Relaxed structures: Rh3Pt5

The amount of Zn in Rh3Pt5 was varied, by putting it in place of one Pt atom (next to 8 Pt and 4 Rh) in cells of 32 and 8 atoms. In each cell the atoms and the lattice relaxed.

Zn substituting for Pt (next to 8 Pt and 4 Rh) in Rh3Pt5 (I4/mmm), 5% Zn, relaxed in r2SCAN:
{"group": "I4/mmm", "cell": {"a": 7.771, "c": 15.51}, "sites": [["Pt", "2a", 0, 0, 0], ["Pt", "4d", 0, 0.5, 0.25], ["Pt", "16n", 0, 0.2469, 0.3767], ["Pt", "16n", 0, 0.2511, 0.1247], ["Rh", "4c", 0, 0.5, 0], ["Rh", "4e", 0, 0, 0.2496], ["Rh", "8f", 0.25, 0.25, 0.25], ["Rh", "8h", 0.2485, 0.2485, 0.5], ["Zn", "2b", 0, 0, 0.5]]}

Zn substituting for Pt (next to 8 Pt and 4 Rh) in Rh3Pt5 (I4/mmm), 5% Zn, relaxed in PBEsol:
{"group": "I4/mmm", "cell": {"a": 7.724, "c": 15.436}, "sites": [["Pt", "2b", 0, 0, 0.5], ["Pt", "4d", 0, 0.5, 0.25], ["Pt", "16n", 0, 0.2472, 0.1233], ["Pt", "16n", 0, 0.251, 0.375], ["Rh", "4c", 0, 0.5, 0], ["Rh", "4e", 0, 0, 0.2501], ["Rh", "8f", 0.25, 0.25, 0.25], ["Rh", "8h", 0.2493, 0.2493, 0], ["Zn", "2a", 0, 0, 0]]}

Zn substituting for Pt (next to 8 Pt and 4 Rh) in Rh3Pt5 (I4/mmm), 20% Zn, relaxed in r2SCAN:
{"group": "I4/mmm", "cell": {"a": 5.457, "c": 7.74}, "sites": [["Pt", "8f", 0.25, 0.25, 0.25], ["Rh", "2a", 0, 0, 0], ["Rh", "4c", 0, 0.5, 0], ["Zn", "2b", 0, 0, 0.5]]}

Zn substituting for Pt (next to 8 Pt and 4 Rh) in Rh3Pt5 (I4/mmm), 20% Zn, relaxed in PBEsol:
{"group": "I4/mmm", "cell": {"a": 5.428, "c": 7.699}, "sites": [["Pt", "8f", 0.25, 0.25, 0.25], ["Rh", "2a", 0, 0, 0], ["Rh", "4c", 0, 0.5, 0], ["Zn", "2b", 0, 0, 0.5]]}
